Relaxed structures: TaMoS4

One point defect at a time was put into TaMoS4: S vacancy (site 1 of 4); S vacancy (site 2 of 4); S-on-Mo antisite. The perfect cell has 36 atoms. Its lattice was held, and the atoms relaxed.

A neutral S vacancy (site 1 of 4) in TaMoS4 (P-3m1), 36-atom cell, relaxed in PBE+D3(BJ) (GPAW):
{"group": "P31m", "cell": {"a": 5.591, "c": 24.007}, "sites": [["Mo", "1a", 0, 0, 0.3762], ["Mo", "2b", "1/3", "2/3", 0.376], ["Mo", "3c", 0, 0.3333, 0.6244], ["S", "1a", 0, 0, 0.1767], ["S", "1a", 0, 0, 0.5603], ["S", "1a", 0, 0, 0.6885], ["S", "2b", "1/3", "2/3", 0.0582], ["S", "2b", "1/3", "2/3", 0.1958], ["S", "2b", "1/3", "2/3", 0.5603], ["S", "2b", "1/3", "2/3", 0.6885], ["S", "3c", 0, 0.3327, 0.3119], ["S", "3c", 0, 0.333, 0.9409], ["S", "3c", 0, 0.3334, 0.808], ["S", "3c", 0, 0.3335, 0.4402], ["Ta", "1a", 0, 0, 0.8744], ["Ta", "2b", "1/3", "2/3", 0.8744], ["Ta", "3c", 0, 0.3654, 0.1273]]}

A neutral S vacancy (site 2 of 4) in TaMoS4 (P-3m1), 36-atom cell, relaxed in PBE+D3(BJ) (GPAW):
{"group": "P31m", "cell": {"a": 5.591, "c": 24.007}, "sites": [["Mo", "1a", 0, 0, 0.3762], ["Mo", "2b", "1/3", "2/3", 0.376], ["Mo", "3c", 0, 0.3333, 0.6243], ["S", "1a", 0, 0, 0.074], ["S", "1a", 0, 0, 0.5603], ["S", "1a", 0, 0, 0.6885], ["S", "2b", "1/3", "2/3", 0.0549], ["S", "2b", "1/3", "2/3", 0.1925], ["S", "2b", "1/3", "2/3", 0.5603], ["S", "2b", "1/3", "2/3", 0.6885], ["S", "3c", 0, 0.3328, 0.3119], ["S", "3c", 0, 0.3332, 0.9404], ["S", "3c", 0, 0.3333, 0.8077], ["S", "3c", 0, 0.3335, 0.4402], ["Ta", "1a", 0, 0, 0.8741], ["Ta", "2b", "1/3", "2/3", 0.874], ["Ta", "3c", 0, 0.3651, 0.1231]]}

A neutral S-on-Mo antisite in TaMoS4 (P-3m1), 36-atom cell, relaxed in PBE+D3(BJ) (GPAW):
{"group": "P31m", "cell": {"a": 5.591, "c": 24.007}, "sites": [["Mo", "2b", "1/3", "2/3", 0.3834], ["Mo", "3c", 0, 0.3334, 0.6242], ["S", "1a", 0, 0, 0.0589], ["S", "1a", 0, 0, 0.1918], ["S", "1a", 0, 0, 0.3487], ["S", "1a", 0, 0, 0.5604], ["S", "1a", 0, 0, 0.6884], ["S", "2b", "1/3", "2/3", 0.0588], ["S", "2b", "1/3", "2/3", 0.1915], ["S", "2b", "1/3", "2/3", 0.5601], ["S", "2b", "1/3", "2/3", 0.6884], ["S", "3c", 0, 0.3333, 0.9407], ["S", "3c", 0, 0.3333, 0.8079], ["S", "3c", 0, 0.3475, 0.4442], ["S", "3c", 0, 0.3491, 0.3125], ["Ta", "1a", 0, 0, 0.8744], ["Ta", "2b", "1/3", "2/3", 0.8744], ["Ta", "3c", 0, 0.3334, 0.125]]}
